Relaxed structures: PdSe2

Films of PdSe2 with (001) faces were cut to different thicknesses. Each has the bulk's composition, and bare surfaces. The in-plane lattice was held at the bulk's, and all atoms relaxed.

The (001) surface of PdSe2 (Pa-3), 6.1 Å film, relaxed in LDA (Quantum ESPRESSO):
12
Lattice="6.0986 0 0 0 6.0986 0 0 0 17.487" pbc="T T F"
Se 3.819 0.762 6.45
Se 5.329 3.812 6.45
Pd 3.089 3.02 7.215
Pd 6.059 6.07 7.215
Se 0.704 2.316 7.675
Se 2.346 5.365 7.675
Se 3.753 2.316 9.812
Se 5.395 5.365 9.812
Pd 0.039 3.02 10.272
Pd 3.01 6.07 10.272
Se 0.77 0.762 11.037
Se 2.279 3.812 11.037

The (001) surface of PdSe2 (Pa-3), 9.2 Å film, relaxed in LDA (Quantum ESPRESSO):
18
Lattice="6.0986 0 0 0 6.0986 0 0 0 20.5384" pbc="T T F"
Se 3.798 0.878 6.444
Se 5.35 3.927 6.444
Pd 6.056 0.103 7.215
Pd 3.092 3.152 7.215
Se 0.687 2.461 7.715
Se 2.363 5.51 7.715
Se 3.756 2.35 9.615
Se 5.392 5.399 9.615
Pd 3.049 0 10.269
Pd 0 3.049 10.269
Se 0.707 0.699 10.923
Se 2.342 3.748 10.923
Se 3.736 0.588 12.823
Se 5.412 3.638 12.823
Pd 3.007 2.947 13.323
Pd 0.043 5.996 13.323
Se 0.749 2.171 14.095
Se 2.301 5.221 14.095

The (001) surface of PdSe2 (Pa-3), 12.2 Å film, relaxed in LDA (Quantum ESPRESSO):
24
Lattice="6.0986 0 0 0 6.0986 0 0 0 23.5897" pbc="T T F"
Se 3.809 0.828 6.418
Se 5.339 3.877 6.418
Pd 6.051 0.048 7.203
Pd 3.097 3.097 7.203
Se 0.696 2.398 7.68
Se 2.354 5.448 7.68
Se 3.735 2.28 9.596
Se 5.413 5.33 9.596
Pd 0.011 2.962 10.214
Pd 3.039 6.011 10.214
Se 0.705 0.631 10.956
Se 2.344 3.68 10.956
Se 3.754 0.631 12.634
Se 5.394 3.68 12.634
Pd 3.06 2.962 13.376
Pd 6.088 6.011 13.376
Se 0.686 2.28 13.994
Se 2.364 5.33 13.994
Se 3.745 2.398 15.91
Se 5.403 5.448 15.91
Pd 3.001 0.048 16.387
Pd 0.048 3.097 16.387
Se 0.759 0.828 17.172
Se 2.29 3.877 17.172
